ScTa2V (Pmm2)

This crystal was built from ScHf2V (Pmm2; itself made from HfZr by substitution) by replacing Hf by Ta.

The DFT code relaxed the cell in PBE, with the DFT code's soft PAW datasets, plane waves to 420 eV, Gaussian smearing of 0.1 eV. That geometry also served for r2SCAN. A copy was also relaxed with the machine-learned potential PET-OMat-S.

Computing times, on virtual CPUs of a shared Intel Xeon (Granite Rapids) server
Method | k-points | One run
PBE | 12×8×7 | 67 s on 1 CPU
r2SCAN | 12×8×7 | 2.7 min on 1 CPU
PET-OMat-S | n/a | under 1 s on 1 CPU
One run is the wall time to compute the 4-atom cell from scratch, at fixed geometry with those k-points, plus any analysis of its bands, orbitals and charges, which differs between methods.

The density of states is a broadened average over interpolated bands, and can be 20% or more from the value at the Fermi level itself. The Fermi velocity is from interpolated bands, which at times puts it 10 to 20% too low.

Method | Formation energy (eV/atom) | Volume per atom (Å³) | Density of states at E_F (states/eV per atom) | Mean Fermi velocity (10⁵ m/s)
PBE | 0.255 | 18.24 | 1.13 | 3.0
PET-OMat-S | 0.248 | 18.31 | n/a | n/a
r2SCAN | n/a | n/a | 0.98 | 3.2

It has no band gap in PBE, and the states at the Fermi level are mainly Ta d and V d.

At 0 K, PET-OMat-S finds a vibration that is very soft or unstable. In PBE it is unstable against its elements.

The crystal is orthorhombic (Pmm2). Its primitive cell in JSON:
{"lattice_angstrom": [[3.356, 0.0, 0.0], [0.0, 4.5487, 0.0], [0.0, 0.0, 4.7783]], "species": ["Sc", "V", "Ta", "Ta"], "fractional": [[0.5, 0.0, 0.5442], [0.0, 0.0, 0.0325], [0.5, 0.5, 0.109], [0.0, 0.5, 0.6476]]}